Relaxed structures: Ca2CuO3

In Ca2CuO3, one Cu atom in 5 was replaced by Al, Ga or Te. All runs used one cell of 30 atoms, in which the atoms and the lattice relaxed.

Al substituting for Cu in Ca2CuO3 (Immm), 1 in 5, relaxed in r2SCAN:
{"group": "C2/m", "cell": {"a": 10.426, "b": 12.179, "c": 7.502, "beta": 128.39}, "sites": [["Al", "2a", 0, 0, 0], ["Ca", "4g", 0, 0.3498, 0], ["Ca", "8j", 0.105, 0.1494, 0.4094], ["Ca", "8j", 0.1929, 0.3494, 0.794], ["Cu", "4i", 0.103, 0.5, 0.4048], ["Cu", "4i", 0.2, 0, 0.8037], ["O", "2c", 0, 0, 0.5], ["O", "4g", 0, 0.1521, 0], ["O", "4i", 0.0982, 0.5, 0.8976], ["O", "4i", 0.188, 0, 0.2807], ["O", "8j", 0.1016, 0.3366, 0.4021], ["O", "8j", 0.201, 0.1607, 0.8031]]}

Al substituting for Cu in Ca2CuO3 (Immm), 1 in 5, relaxed in PBEsol:
{"group": "C2/m", "cell": {"a": 10.375, "b": 12.087, "c": 7.469, "beta": 128.25}, "sites": [["Al", "2a", 0, 0, 0], ["Ca", "4g", 0, 0.3501, 0], ["Ca", "8j", 0.1052, 0.1493, 0.4097], ["Ca", "8j", 0.1929, 0.3494, 0.794], ["Cu", "4i", 0.103, 0.5, 0.4052], ["Cu", "4i", 0.1995, 0, 0.8042], ["O", "2c", 0, 0, 0.5], ["O", "4g", 0, 0.1534, 0], ["O", "4i", 0.0981, 0.5, 0.897], ["O", "4i", 0.189, 0, 0.2822], ["O", "8j", 0.1016, 0.3365, 0.402], ["O", "8j", 0.2008, 0.1609, 0.8031]]}

Ga substituting for Cu in Ca2CuO3 (Immm), 1 in 5, relaxed in r2SCAN:
{"group": "C2/m", "cell": {"a": 10.437, "b": 12.199, "c": 7.515, "beta": 128.17}, "sites": [["Ca", "4g", 0, 0.3512, 0], ["Ca", "8j", 0.1053, 0.1497, 0.4102], ["Ca", "8j", 0.1929, 0.3489, 0.7943], ["Cu", "4i", 0.0996, 0.5, 0.4006], ["Cu", "4i", 0.1987, 0, 0.8025], ["Ga", "2a", 0, 0, 0], ["O", "2c", 0, 0, 0.5], ["O", "4g", 0, 0.1582, 0], ["O", "4i", 0.1006, 0.5, 0.9], ["O", "4i", 0.1941, 0, 0.2899], ["O", "8j", 0.1006, 0.337, 0.4011], ["O", "8j", 0.1999, 0.1604, 0.8016]]}

Ga substituting for Cu in Ca2CuO3 (Immm), 1 in 5, relaxed in PBEsol:
{"group": "C2/m", "cell": {"a": 10.389, "b": 12.105, "c": 7.484, "beta": 128.04}, "sites": [["Ca", "4g", 0, 0.3516, 0], ["Ca", "8j", 0.1054, 0.1496, 0.4103], ["Ca", "8j", 0.193, 0.3489, 0.7944], ["Cu", "4i", 0.0994, 0.5, 0.4008], ["Cu", "4i", 0.1983, 0, 0.8027], ["Ga", "2a", 0, 0, 0], ["O", "2c", 0, 0, 0.5], ["O", "4g", 0, 0.1596, 0], ["O", "4i", 0.1006, 0.5, 0.8997], ["O", "4i", 0.1952, 0, 0.2916], ["O", "8j", 0.1005, 0.337, 0.4009], ["O", "8j", 0.1998, 0.1606, 0.8015]]}

Te substituting for Cu in Ca2CuO3 (Immm), 1 in 5, relaxed in r2SCAN:
{"group": "C2/m", "cell": {"a": 10.554, "b": 12.264, "c": 7.603, "beta": 128.24}, "sites": [["Ca", "4g", 0, 0.3555, 0], ["Ca", "8j", 0.1051, 0.15, 0.413], ["Ca", "8j", 0.1943, 0.3477, 0.7988], ["Cu", "4i", 0.0899, 0.5, 0.3891], ["Cu", "4i", 0.1947, 0, 0.8015], ["O", "2c", 0, 0, 0.5], ["O", "4g", 0, 0.174, 0], ["O", "4i", 0.1045, 0.5, 0.9039], ["O", "4i", 0.2153, 0, 0.3218], ["O", "8j", 0.0959, 0.3394, 0.3966], ["O", "8j", 0.1989, 0.1604, 0.7963], ["Te", "2a", 0, 0, 0]]}

Te substituting for Cu in Ca2CuO3 (Immm), 1 in 5, relaxed in PBEsol:
{"group": "C2/m", "cell": {"a": 10.495, "b": 12.171, "c": 7.565, "beta": 128.04}, "sites": [["Ca", "4g", 0, 0.3561, 0], ["Ca", "8j", 0.1057, 0.1499, 0.414], ["Ca", "8j", 0.194, 0.3475, 0.7984], ["Cu", "4i", 0.0896, 0.5, 0.3896], ["Cu", "4i", 0.1936, 0, 0.8023], ["O", "2c", 0, 0, 0.5], ["O", "4g", 0, 0.1748, 0], ["O", "4i", 0.1049, 0.5, 0.9036], ["O", "4i", 0.2154, 0, 0.3224], ["O", "8j", 0.096, 0.3391, 0.3968], ["O", "8j", 0.1985, 0.1606, 0.7962], ["Te", "2a", 0, 0, 0]]}
